Relaxed structures: Fe2NiGa

One point defect at a time was put into Fe2NiGa: Fe vacancy (next to 4 Fe and 4 Ni); Ni vacancy; Fe-on-Ga antisite. The perfect cell has 32 atoms. Its lattice was held, and the atoms relaxed.

A neutral Fe vacancy (next to 4 Fe and 4 Ni) in Fe2NiGa (F-43m), 32-atom cell, spin-polarized, relaxed in PBEsol:
{"group": "F-43m", "cell": {"a": 11.335}, "sites": [["Fe", "4c", 0.25, 0.25, 0.25], ["Fe", "16e", 0.1254, 0.1254, 0.1254], ["Fe", "16e", 0.1264, 0.1264, 0.6264], ["Fe", "24f", 0, 0, 0.2495], ["Ga", "4a", 0, 0, 0], ["Ga", "4b", 0, 0, 0.5], ["Ga", "24g", 0.001, 0.25, 0.75], ["Ni", "16e", 0.1248, 0.1248, 0.3752], ["Ni", "16e", 0.1253, 0.1253, 0.8747]]}

A neutral Fe vacancy (next to 4 Fe and 4 Ni) in Fe2NiGa (F-43m), 32-atom cell, spin-polarized, relaxed in r2SCAN:
{"group": "F-43m", "cell": {"a": 11.441}, "sites": [["Fe", "4c", 0.25, 0.25, 0.25], ["Fe", "16e", 0.1247, 0.1247, 0.1247], ["Fe", "16e", 0.1315, 0.1315, 0.6315], ["Fe", "24f", 0, 0, 0.2506], ["Ga", "4a", 0, 0, 0], ["Ga", "4b", 0, 0, 0.5], ["Ga", "24g", 0.0017, 0.25, 0.25], ["Ni", "16e", 0.1243, 0.1243, 0.3757], ["Ni", "16e", 0.1243, 0.1243, 0.8757]]}

A neutral Ni vacancy in Fe2NiGa (F-43m), 32-atom cell, spin-polarized, relaxed in PBEsol:
{"group": "F-43m", "cell": {"a": 11.335}, "sites": [["Fe", "4a", 0, 0, 0], ["Fe", "4b", 0, 0, 0.5], ["Fe", "16e", 0.1242, 0.1242, 0.1242], ["Fe", "16e", 0.1299, 0.1299, 0.6299], ["Fe", "24g", 0.0035, 0.25, 0.25], ["Ga", "16e", 0.1244, 0.1244, 0.3756], ["Ga", "16e", 0.1313, 0.1313, 0.8687], ["Ni", "4c", 0.25, 0.25, 0.25], ["Ni", "24f", 0, 0, 0.2495]]}

A neutral Ni vacancy in Fe2NiGa (F-43m), 32-atom cell, spin-polarized, relaxed in r2SCAN:
{"group": "F-43m", "cell": {"a": 11.441}, "sites": [["Fe", "4a", 0, 0, 0], ["Fe", "4b", 0, 0, 0.5], ["Fe", "16e", 0.1247, 0.1247, 0.1247], ["Fe", "16e", 0.1268, 0.1268, 0.6268], ["Fe", "24g", 0.0021, 0.25, 0.25], ["Ga", "16e", 0.1253, 0.1253, 0.3747], ["Ga", "16e", 0.1298, 0.1298, 0.8702], ["Ni", "4c", 0.25, 0.25, 0.25], ["Ni", "24f", 0, 0, 0.249]]}

A neutral Fe-on-Ga antisite in Fe2NiGa (F-43m), 32-atom cell, spin-polarized, relaxed in PBEsol:
{"group": "F-43m", "cell": {"a": 11.335}, "sites": [["Fe", "4a", 0, 0, 0], ["Fe", "4c", 0.25, 0.25, 0.25], ["Fe", "4d", 0.25, 0.25, 0.75], ["Fe", "16e", 0.1215, 0.1215, 0.1215], ["Fe", "16e", 0.1251, 0.1251, 0.6251], ["Fe", "24f", 0, 0, 0.2493], ["Ga", "4b", 0, 0, 0.5], ["Ga", "24g", 0.0001, 0.25, 0.75], ["Ni", "16e", 0.1251, 0.1251, 0.8749], ["Ni", "16e", 0.1259, 0.1259, 0.3741]]}

A neutral Fe-on-Ga antisite in Fe2NiGa (F-43m), 32-atom cell, spin-polarized, relaxed in r2SCAN:
{"group": "F-43m", "cell": {"a": 11.441}, "sites": [["Fe", "4a", 0, 0, 0], ["Fe", "4c", 0.25, 0.25, 0.25], ["Fe", "4d", 0.25, 0.25, 0.75], ["Fe", "16e", 0.1221, 0.1221, 0.1221], ["Fe", "16e", 0.1252, 0.1252, 0.6252], ["Fe", "24f", 0, 0, 0.25], ["Ga", "4b", 0, 0, 0.5], ["Ga", "24g", 0.0002, 0.25, 0.75], ["Ni", "16e", 0.1246, 0.1246, 0.8754], ["Ni", "16e", 0.1258, 0.1258, 0.3742]]}
